Computed properties of Bi8O8S2TeSe (P-1)

Bi8O8S2TeSe was modelled from Bi4O4SSe (C2/m; itself made from Bi2O2Se by substitution) by replacing 50% of the Se by Te in an ordered pattern.

Method
PBEsol: plane-wave DFT (VASP), gave the structure
HSE06@PBE: hybrid DFT (GPAW), at the PBEsol geometry
SevenNet-0: machine-learned potential, relaxed for itself

Computing times, on virtual CPUs of a shared server
Method | k-points | One run
PBEsol (VASP) | 4×3×3 | not given
rSCAN (VASP) | 4×3×3 | not given
HSE06@PBE (GPAW) | 2×2×2 | 6.7 min on 8 CPUs
SevenNet-0 | n/a | under 1 s on 1 CPU
One run is the wall time to compute the 20-atom cell from scratch, at fixed geometry with those k-points, plus any analysis of its bands, orbitals and charges, which differs between methods.

A machine-learned potential finds that this structure, once disturbed, distorts and gains at least 10 meV per atom. Spin-orbit coupling is left out of the properties listed below, though the crystal holds Bi and Te. The formation energy's elemental references include the S8 molecule.

Structure
data_Bi8O8S2TeSe
_symmetry_space_group_name_H-M 'P-1'
_symmetry_Int_Tables_number 2
_cell_length_a 6.644
_cell_length_b 7.754
_cell_length_c 8.66
_cell_angle_alpha 116.57
_cell_angle_beta 96.94
_cell_angle_gamma 107.02
loop_
_atom_site_label
_atom_site_fract_x
_atom_site_fract_y
_atom_site_fract_z
O1 0.4927 0.3104 0.3746
O2 0.5031 0.1874 0.6232
O3 0.4921 0.4366 0.1243
O4 0.502 0.0638 0.8733
S1 0.0027 0.2554 0.503
Te1 0 0 0
Se1 0 0.5 0
Bi1 0.7005 0.2677 0.1766
Bi2 0.2946 0.2385 0.8212
Bi3 0.2835 0.49 0.3328
Bi4 0.7131 0.0182 0.6734

Properties
Method | Band gap (eV) | Formation energy (eV/atom) | Volume per atom (Å³) | Bulk modulus (GPa)
PBEsol | 0.35 | −1.021 | 18.23 | n/a
HSE06@PBE | 1.07 | n/a | n/a | n/a
SevenNet-0 | n/a | −0.985 | 19.01 | 69

In PBEsol the gap is indirect; the valence edge is mainly Te p and Se p; the conduction edge is mainly Bi p.

Stability
At 0 K, SevenNet-0 finds it unstable, with imaginary vibration at the zone centre (down to 47i cm⁻¹).